Orthorhombic Cs2CaClI3 from first principles

The starting structure is a calculated one from the Alexandria database (agm004760551).

We optimised the atoms and lattice with plane-wave r2SCAN in our DFT code, keeping the symmetry. For comparison we relaxed it with PBEsol (our DFT code) and the machine-learned potential MACE-MPA-0.

Computing times, on virtual CPUs of a shared AMD EPYC server
Method | k-points | One run
r2SCAN (our DFT code) | 5×5×5 | 80 s on 1 CPU
PBEsol (our DFT code) | 5×5×5 | 46 s on 1 CPU
r2SCAN-L (VASP) | 5×5×5 | not given
MS2 (GPAW) | 5×5×5 | not given
HSE06 (VASP) | 3×3×3 | not given
DD-r2SCANH (VASP) | 3×3×3 | not given
MACE-MPA-0 | n/a | under 1 s on 1 CPU
One run is the wall time to compute the 7-atom cell from scratch, at fixed geometry with those k-points, plus any analysis of its bands, orbitals and charges, which differs between methods. One run of DD-r2SCANH (VASP) leaves out the run for its permittivity.

Spin-orbit coupling is left out of the properties listed below, though the crystal holds I. The formation energy's elemental references include the I2 molecule.

The crystal is orthorhombic (Immm). Its primitive cell in fractional coordinates:
a, b, c = 5.394, 6.141, 10.65 Å; α, β, γ = 106.76°, 104.67°, 90°
Cl 0.5 0 0
Ca 0 0 0
I 0 0.5 0
I 0.8392 0.8392 0.6784
I 0.1608 0.1608 0.3216
Cs 0.6427 0.6427 0.2854
Cs 0.3573 0.3573 0.7146

Cs has 7 I at 3.86 to 4.10 Å; Ca has 2 Cl at 2.70 and 4 I at 3.07 to 3.16 Å.

Property | Method and value
Band gap (eV) | r2SCAN gives 4.77, PBEsol gives 4.13
Formation energy (eV/atom) | r2SCAN gives −2.124, PBEsol gives −1.912, MACE-MPA-0 gives −1.898
Volume per atom (Å³) | r2SCAN gives 46.55, PBEsol gives 44.38, MACE-MPA-0 gives 47.69
Bulk modulus (GPa) | PBEsol gives 15, MACE-MPA-0 gives 14
Harmonic-mean electron mass (m_e) | r2SCAN gives 0.583, PBEsol gives 0.330
Mean electronic permittivity | r2SCAN gives 2.88, PBEsol gives 3.17

In r2SCAN the gap is direct; the valence edge is mainly I p; the conduction edge is mainly Cs s. The hybrid DD-r2SCANH in the program VASP disagrees on the band gap, giving 6.66 eV.

At 0 K, r2SCAN finds a vibration that is very soft or unstable.